Relaxed structures: Mg2Hf2Ti

In Mg2Hf2Ti, every Hf atom was replaced by Mn, Nb or Ta. Each began in the structure of Mg2Hf2Ti, and the atoms and the lattice relaxed within its symmetry.

Mg2Hf2Ti (I4/mmm), relaxed in mBEEF (VASP):
{"group": "I4/mmm", "cell": {"a": 2.995, "c": 23.113}, "sites": [["Hf", "4e", 0, 0, 0.4113], ["Mg", "4e", 0, 0, 0.1964], ["Ti", "2a", 0, 0, 0]]}

Mg2Hf2Ti (I4/mmm), relaxed in WC (SIESTA):
{"group": "I4/mmm", "cell": {"a": 2.998, "c": 23.068}, "sites": [["Hf", "4e", 0, 0, 0.4112], ["Mg", "4e", 0, 0, 0.1964], ["Ti", "2a", 0, 0, 0]]}

Mg2Mn2Ti (I4/mmm), spin-polarized, relaxed in PBEsol (our DFT code) (doubtful):
{"group": "I4/mmm", "cell": {"a": 3.059, "c": 16.812}, "sites": [["Mg", "4e", 0, 0, 0.1826], ["Mn", "4e", 0, 0, 0.4213], ["Ti", "2a", 0, 0, 0]]}

Mg2Mn2Ti (I4/mmm), spin-polarized, relaxed in mBEEF (VASP) (doubtful):
{"group": "I4/mmm", "cell": {"a": 3.258, "c": 16.813}, "sites": [["Mg", "4e", 0, 0, 0.1883], ["Mn", "4e", 0, 0, 0.4165], ["Ti", "2a", 0, 0, 0]]}

Mg2Mn2Ti (I4/mmm), spin-polarized, relaxed in WC (SIESTA) (doubtful):
{"group": "I4/mmm", "cell": {"a": 3.069, "c": 16.779}, "sites": [["Mg", "4e", 0, 0, 0.1838], ["Mn", "4e", 0, 0, 0.4204], ["Ti", "2a", 0, 0, 0]]}

Mg2Nb2Ti (I4/mmm), unstable to distortion according to a learned potential, relaxed in PBEsol (our DFT code):
{"group": "I4/mmm", "cell": {"a": 2.797, "c": 23.593}, "sites": [["Mg", "4e", 0, 0, 0.1959], ["Nb", "4e", 0, 0, 0.4054], ["Ti", "2a", 0, 0, 0]]}

Mg2Nb2Ti (I4/mmm), unstable to distortion according to a learned potential, relaxed in mBEEF (VASP):
{"group": "I4/mmm", "cell": {"a": 2.803, "c": 23.676}, "sites": [["Mg", "4e", 0, 0, 0.1961], ["Nb", "4e", 0, 0, 0.4048], ["Ti", "2a", 0, 0, 0]]}

Mg2Nb2Ti (I4/mmm), unstable to distortion according to a learned potential, relaxed in HSE06 (our DFT code):
{"group": "I4/mmm", "cell": {"a": 2.825, "c": 23.669}, "sites": [["Mg", "4e", 0, 0, 0.196], ["Nb", "4e", 0, 0, 0.4062], ["Ti", "2a", 0, 0, 0]]}

Mg2Nb2Ti (I4/mmm), unstable to distortion according to a learned potential, relaxed in WC (SIESTA):
{"group": "I4/mmm", "cell": {"a": 2.807, "c": 23.591}, "sites": [["Mg", "4e", 0, 0, 0.1963], ["Nb", "4e", 0, 0, 0.4055], ["Ti", "2a", 0, 0, 0]]}

Mg2Ta2Ti (I4/mmm), unstable to distortion according to a learned potential, relaxed in PBEsol (our DFT code):
{"group": "I4/mmm", "cell": {"a": 2.807, "c": 23.441}, "sites": [["Mg", "4e", 0, 0, 0.1955], ["Ta", "4e", 0, 0, 0.4056], ["Ti", "2a", 0, 0, 0]]}

Mg2Ta2Ti (I4/mmm), unstable to distortion according to a learned potential, relaxed in mBEEF (VASP):
{"group": "I4/mmm", "cell": {"a": 2.797, "c": 23.473}, "sites": [["Mg", "4e", 0, 0, 0.1955], ["Ta", "4e", 0, 0, 0.4053], ["Ti", "2a", 0, 0, 0]]}

Mg2Ta2Ti (I4/mmm), unstable to distortion according to a learned potential, relaxed in HSE06 (our DFT code):
{"group": "I4/mmm", "cell": {"a": 2.837, "c": 23.521}, "sites": [["Mg", "4e", 0, 0, 0.1955], ["Ta", "4e", 0, 0, 0.4062], ["Ti", "2a", 0, 0, 0]]}

Mg2Ta2Ti (I4/mmm), unstable to distortion according to a learned potential, relaxed in WC (SIESTA):
{"group": "I4/mmm", "cell": {"a": 2.806, "c": 23.456}, "sites": [["Mg", "4e", 0, 0, 0.1959], ["Ta", "4e", 0, 0, 0.4055], ["Ti", "2a", 0, 0, 0]]}

Mg2Nb2Ti (I4/mmm), held on the lattice of Mg2Hf2Ti, relaxed in r2SCAN (our DFT code):
{"group": "I4/mmm", "cell": {"a": 3.02, "c": 23.293}, "sites": [["Mg", "4e", 0, 0, 0.1914], ["Nb", "4e", 0, 0, 0.4121], ["Ti", "2a", 0, 0, 0]]}

Mg2Nb2Ti (I4/mmm), held on the lattice of Mg2Hf2Ti, relaxed in PBEsol (our DFT code):
{"group": "I4/mmm", "cell": {"a": 2.999, "c": 23.041}, "sites": [["Mg", "4e", 0, 0, 0.1903], ["Nb", "4e", 0, 0, 0.413], ["Ti", "2a", 0, 0, 0]]}

Mg2Nb2Ti (I4/mmm), held on the lattice of Mg2Hf2Ti, relaxed in mBEEF (VASP):
{"group": "I4/mmm", "cell": {"a": 2.995, "c": 23.114}, "sites": [["Mg", "4e", 0, 0, 0.1914], ["Nb", "4e", 0, 0, 0.4107], ["Ti", "2a", 0, 0, 0]]}

Mg2Nb2Ti (I4/mmm), held on the lattice of Mg2Hf2Ti, relaxed in HSE06 (our DFT code):
{"group": "I4/mmm", "cell": {"a": 3.029, "c": 23.447}, "sites": [["Mg", "4e", 0, 0, 0.1882], ["Nb", "4e", 0, 0, 0.4147], ["Ti", "2a", 0, 0, 0]]}

Mg2Nb2Ti (I4/mmm), held on the lattice of Mg2Hf2Ti, relaxed in WC (SIESTA):
{"group": "I4/mmm", "cell": {"a": 2.998, "c": 23.069}, "sites": [["Mg", "4e", 0, 0, 0.1914], ["Nb", "4e", 0, 0, 0.4124], ["Ti", "2a", 0, 0, 0]]}
